Orthorhombic Cu2SnO3 from first principles

This crystal was built from Cu2SnS3 (Imm2) by replacing S by O.

Method
We optimised the atoms and lattice with plane-wave r2SCAN, keeping the symmetry. We then ran the hybrid HSE06 on the result. For comparison we relaxed it with PBEsol and the machine-learned potential PET-MAD-S 1.6.

Computing times, on virtual CPUs of a shared AMD EPYC server
Method | k-points | One run
r2SCAN | 13×13×13 | 2.4 min on 1 CPU
PBEsol | 13×13×13 | 2 min on 1 CPU
HSE06 | 11×11×11 | 72 s on 12 CPUs
PET-MAD-S 1.6 | n/a | under 1 s on 1 CPU
One run is the wall time to compute the 6-atom cell from scratch, at fixed geometry with those k-points, plus any analysis of its bands, orbitals and charges, which differs between methods.

A machine-learned potential finds that this structure, once disturbed, distorts and gains at least 14 meV per atom. HSE06 tends to make a metal's bands too wide and its moments too large, so a GGA is often nearer to measurement. The density of states is a broadened average over interpolated bands, and can be 20% or more from the value at the Fermi level itself.

Properties
Property | Method and value
Formation energy (eV/atom) | r2SCAN gives −0.847, PBEsol gives −0.766
Volume per atom (Å³) | r2SCAN gives 12.96, PBEsol gives 12.84, PET-MAD-S 1.6 gives 12.80
Density of states at E_F (states/eV per atom) | r2SCAN gives 0.18, HSE06 gives 0.08, PBEsol gives 0.24
Highest phonon at Γ (cm⁻¹) | PBEsol gives 560, PET-MAD-S 1.6 gives 617

It has no band gap in r2SCAN, and the states at the Fermi level are mainly Cu d and O p. It has none in HSE06 either.

Stability
At 0 K, PBEsol finds it unstable, with imaginary vibration at the zone centre (down to 64i cm⁻¹).

Structure
data_Cu2SnO3
_symmetry_space_group_name_H-M 'Imm2'
_symmetry_Int_Tables_number 44
_cell_length_a 3.399
_cell_length_b 11.095
_cell_length_c 4.123
_cell_angle_alpha 90
_cell_angle_beta 90
_cell_angle_gamma 90
loop_
_atom_site_label
_atom_site_fract_x
_atom_site_fract_y
_atom_site_fract_z
O1 0 0.5 0.2535
O2 0 0.1488 0.2789
Cu1 0 0.2908 0.9952
Sn1 0 0 0.0089